Computed properties of CaCu2Se2 (P-3m1)

CaCu2Se2 was derived from CaCu2S2 (P-3m1) by replacing S by Se.

Method
HSE06: hybrid DFT (our DFT code), gave the structure
r2SCAN: meta-GGA DFT (our DFT code), relaxed for itself
LDA+U: plane-wave DFT (VASP; U = 4 eV on Cu d), at the HSE06 geometry
RPA@r2SCAN: random-phase approximation (VASP), at the HSE06 geometry

Computing times, on virtual CPUs of a shared Intel Xeon server
Method | k-points | One run
HSE06 (our DFT code) | 8×8×4 | 2.1 min on 2 CPUs
HSE06 (VASP) | 5×5×3 | not given
r2SCAN (our DFT code) | 8×8×4 | 59 s on 1 CPU
LDA+U (VASP) | 8×8×4 | not given
SCAN (GPAW) | 8×8×4 | not given
v2-sregTM (VASP) | 8×8×4 | not given
HSE12s (our DFT code) | 5×5×3 | 90 s on 1 CPU
RPA@r2SCAN (VASP) | n/a | not given
One run is the wall time to compute the 5-atom cell from scratch, at fixed geometry with those k-points, plus any analysis of its bands, orbitals and charges, which differs between methods. Semilocal runs correct the energies, forces and stresses of HSE06 (VASP) and HSE12s (our DFT code) for a coarse k-mesh, and a single run's time leaves them out. The RPA's time for a cell covers about twenty starts of its program, on the primitive cell and several k-meshes, which count as one run.

The RPA's numerical error is about 5 meV per atom in a crystal with a clear gap and 15 in one without, or at times three times that, so it doesn't resolve smaller differences.

Structure
The crystal is trigonal (P-3m1). Its primitive cell in extended XYZ format, in Å:
5
Lattice="4.1145 0 0 -2.0572 3.5632 0 0 0 6.7971" pbc="T T T"
Se 0 2.375 5.066
Se 2.057 1.188 1.731
Ca 0 0 0
Cu 0 2.375 2.56
Cu 2.057 1.188 4.237

Ca has 6 Se at 2.94 Å.

Stability
At 0 K, PBEsol in the program GPAW finds almost no stiffness against one strain.

Properties
Property | Method and value
Band gap (eV) | HSE06 gives 1.83, r2SCAN gives 1.17, LDA+U gives 0.91
Formation energy (eV/atom) | HSE06 gives −1.038, r2SCAN gives −0.975, RPA@r2SCAN gives −1.022
Volume per atom (Å³) | HSE06 gives 19.93, r2SCAN gives 19.51
Harmonic-mean electron mass (m_e) | HSE06 gives 0.154, r2SCAN gives 0.146, LDA+U gives 0.109
Harmonic-mean hole mass (m_e) | HSE06 gives 0.33, r2SCAN gives 0.33, LDA+U gives 0.25

In HSE06 the gap is direct; the valence edge is mainly Se p and Cu d; the conduction edge is mainly Se s and Cu s. Local-orbital LDA in the program PySCF disagrees on the band gap, giving 0.45 eV. The cohesive energies that follow leave out zero-point motion and spin-orbit coupling. Auxiliary-field quantum Monte Carlo (AFQMC, in our DFT code with VASP) gives a cohesive energy of 3.80 ± 0.12 eV/atom at the HSE06 geometry, while PBEsol gives 4.08, r2SCAN gives 3.96, Hartree-Fock gives 2.27 and the RPA on Hartree-Fock's orbitals gives 3.43.